Relaxed structures: WMoSe4

Biaxial strain was applied to WMoSe4 in the (0001) plane. Positive strain is tensile. The atoms and the rest of the lattice relaxed, so that the only stress is the imposed one.

WMoSe4 (P-6m2), +3.6% biaxial strain in the (0001) plane, relaxed in PBE+D3(BJ) (VASP):
{"group": "P-6m2", "cell": {"a": 3.397, "c": 12.586}, "sites": [["Mo", "1f", "2/3", "1/3", 0.5], ["Se", "2h", "1/3", "2/3", 0.3701], ["Se", "2i", "2/3", "1/3", 0.1306], ["W", "1c", "1/3", "2/3", 0]]}

WMoSe4 (P-6m2), +3.6% biaxial strain in the (0001) plane, other dimensions held, relaxed in PBE+D3(BJ) (VASP):
{"group": "P-6m2", "cell": {"a": 3.397, "c": 12.761}, "sites": [["Mo", "1f", "2/3", "1/3", 0.5], ["Se", "2h", "1/3", "2/3", 0.3717], ["Se", "2i", "2/3", "1/3", 0.129], ["W", "1c", "1/3", "2/3", 0]]}
